Relaxed structures: LiAuSn

Films of LiAuSn with (10-10) faces were cut to different thicknesses. Each has the bulk's composition, and bare surfaces. The in-plane lattice was held at the bulk's, and all atoms relaxed.

LiAuSn (P63/mmc), relaxed in PBE (GPAW):
{"group": "P6_3/mmc", "cell": {"a": 4.743, "c": 6.144}, "sites": [["Au", "2c", "1/3", "2/3", 0.25], ["Li", "2a", 0, 0, 0], ["Sn", "2d", "1/3", "2/3", 0.75]]}

The (10-10) surface of LiAuSn (P63/mmc), 4.1 Å film, relaxed in PBE (GPAW):
6
Lattice="4.743 0 0 0 6.1447 0 0 0 15.7368" pbc="T T F"
Sn 0 4.609 6.427
Au 0 1.536 6.654
Li 2.371 0 7.868
Li 2.371 3.072 7.868
Au 0 4.609 9.083
Sn 0 1.536 9.31

The (10-10) surface of LiAuSn (P63/mmc), 8.2 Å film, relaxed in PBE (GPAW):
12
Lattice="4.743 0 0 0 6.1447 0 0 0 19.8421" pbc="T T F"
Au 0 1.536 6.5
Sn 0 4.609 6.456
Li 2.371 3.099 7.808
Li 2.371 6.118 7.808
Sn 0 1.536 9.205
Au 0 4.609 9.227
Au 2.371 1.536 10.615
Sn 2.371 4.609 10.637
Li 0 0.026 12.035
Li 0 3.046 12.035
Au 2.371 4.609 13.342
Sn 2.371 1.536 13.386

The (10-10) surface of LiAuSn (P63/mmc), 12.3 Å film, relaxed in PBE (GPAW):
18
Lattice="4.743 0 0 0 6.1447 0 0 0 23.9473" pbc="T T F"
Au 0 1.536 6.449
Sn 0 4.609 6.441
Li 2.371 3.132 7.87
Li 2.371 6.085 7.87
Sn 0 1.536 9.127
Au 0 4.609 9.231
Au 2.371 1.536 10.51
Sn 2.371 4.609 10.679
Li 0 0 11.974
Li 0 3.072 11.974
Sn 2.371 1.536 13.269
Au 2.371 4.609 13.437
Au 0 1.536 14.717
Sn 0 4.609 14.82
Li 2.371 0.06 16.077
Li 2.371 3.012 16.077
Sn 0 1.536 17.506
Au 0 4.609 17.498

The (10-10) surface of LiAuSn (P63/mmc), 16.4 Å film, relaxed in PBE (GPAW):
24
Lattice="4.743 0 0 0 6.1447 0 0 0 28.0526" pbc="T T F"
Au 0 1.536 6.473
Sn 0 4.609 6.452
Li 2.371 3.131 7.882
Li 2.371 6.086 7.882
Sn 0 1.536 9.147
Au 0 4.609 9.233
Au 2.371 1.536 10.514
Sn 2.371 4.609 10.663
Li 0 3.112 12.031
Li 0 6.105 12.031
Sn 2.371 1.536 13.254
Au 2.371 4.609 13.428
Au 0 1.536 14.625
Sn 0 4.609 14.798
Li 2.371 0.04 16.021
Li 2.371 3.033 16.021
Sn 0 1.536 17.389
Au 0 4.609 17.539
Au 2.371 1.536 18.819
Sn 2.371 4.609 18.905
Li 0 0.059 20.171
Li 0 3.014 20.171
Sn 2.371 1.536 21.6
Au 2.371 4.609 21.58
